Relaxed structures: MnCoPt3Ni3

One point defect at a time was put into MnCoPt3Ni3: Pt-on-Co antisite; Pt-on-Ni antisite (next to 2 Co, 2 Mn, 2 Ni and 6 Pt); C interstitial. The perfect cell has 32 atoms. Its lattice was held, and the atoms relaxed.

MnCoPt3Ni3 (P-4m2), spin-polarized, relaxed in LDA:
{"group": "P-4m2", "cell": {"a": 3.621, "c": 7.366}, "sites": [["Co", "1a", 0, 0, 0], ["Mn", "1d", 0, 0, 0.5], ["Ni", "1c", 0.5, 0.5, 0.5], ["Ni", "2g", 0, 0.5, 0.7442], ["Pt", "1b", 0.5, 0.5, 0], ["Pt", "2g", 0, 0.5, 0.2605]]}

A neutral Pt-on-Co antisite in MnCoPt3Ni3 (P-4m2), 32-atom cell, spin-polarized, relaxed in LDA:
{"group": "I-4m2", "cell": {"a": 7.241, "c": 14.732}, "sites": [["Co", "2a", 0, 0, 0], ["Co", "4f", 0, 0.5, 0.001], ["Mn", "2c", 0, 0.5, 0.25], ["Mn", "2d", 0, 0.5, 0.75], ["Mn", "4e", 0, 0, 0.2512], ["Ni", "8h", 0.2499, 0.2501, 0.75], ["Ni", "8i", 0, 0.2476, 0.8703], ["Ni", "8i", 0, 0.2508, 0.3704], ["Pt", "2b", 0, 0, 0.5], ["Pt", "8g", 0.2437, 0.2437, 0], ["Pt", "8i", 0, 0.2506, 0.1317], ["Pt", "8i", 0, 0.2569, 0.6314]]}

A neutral Pt-on-Ni antisite (next to 2 Co, 2 Mn, 2 Ni and 6 Pt) in MnCoPt3Ni3 (P-4m2), 32-atom cell, spin-polarized, relaxed in LDA:
32
Lattice="0 7.2412 0 -7.2412 0 0 3.6206 3.6206 7.3659" pbc="T T T"
Pt -3.582 1.861 1.918
Pt -0.038 1.861 1.918
Ni -5.431 3.621 1.888
Ni -1.81 3.621 1.878
Pt -3.582 5.38 1.918
Pt -0.038 5.38 1.918
Pt -5.431 7.241 1.923
Ni -1.81 7.241 1.881
Ni -1.81 1.822 3.698
Ni 1.81 1.846 3.693
Mn -3.61 3.621 3.7
Mn -0.01 3.621 3.7
Ni -1.81 5.419 3.698
Ni 1.81 5.395 3.693
Mn -3.583 7.241 3.694
Mn -0.038 7.241 3.694
Pt 1.81 3.621 5.444
Pt -1.81 7.241 5.447
Pt 1.81 7.241 5.431
Pt -1.81 3.621 5.465
Ni -3.62 5.43 5.48
Ni 0 5.43 5.48
Ni -3.62 9.053 5.48
Ni 0 9.053 5.48
Pt 1.81 5.429 7.348
Co 0.016 7.241 7.349
Co 3.604 7.241 7.349
Pt 1.81 9.054 7.348
Co 0.013 3.621 7.352
Co 3.607 3.621 7.352
Pt -1.81 5.465 7.351
Pt -1.81 9.017 7.351

A neutral C interstitial in MnCoPt3Ni3 (P-4m2), 32-atom cell, spin-polarized, relaxed in LDA:
33
Lattice="0 7.2412 0 -7.2412 0 0 3.6206 3.6206 7.3659" pbc="T T T"
Ni -1.81 3.621 1.701
Ni -5.431 3.621 1.837
Ni -5.431 7.241 1.837
Ni -1.81 7.241 1.837
Pt -3.64 1.785 1.855
Pt 0.02 1.785 1.855
Pt -3.64 5.456 1.855
Pt 0.02 5.456 1.855
C -1.81 3.621 3.519
Ni -5.431 1.806 3.638
Mn -3.712 3.621 3.61
Mn 0.091 3.621 3.61
Ni -5.431 5.435 3.638
Ni -1.81 5.478 3.63
Mn -3.639 7.241 3.64
Mn 0.018 7.241 3.64
Ni -1.81 9.005 3.63
Pt 1.81 3.621 5.405
Ni -3.636 5.445 5.45
Ni 0.016 5.445 5.45
Pt -1.81 7.241 5.386
Pt 1.81 7.241 5.406
Ni -3.636 9.038 5.45
Ni 0.016 9.038 5.45
Pt -1.81 3.621 5.499
Co -3.619 3.621 7.325
Co -0.001 3.621 7.325
Pt 1.81 5.411 7.315
Pt -1.81 5.462 7.319
Co -3.625 7.241 7.303
Co 0.005 7.241 7.303
Pt -1.81 9.02 7.319
Pt 1.81 9.072 7.315
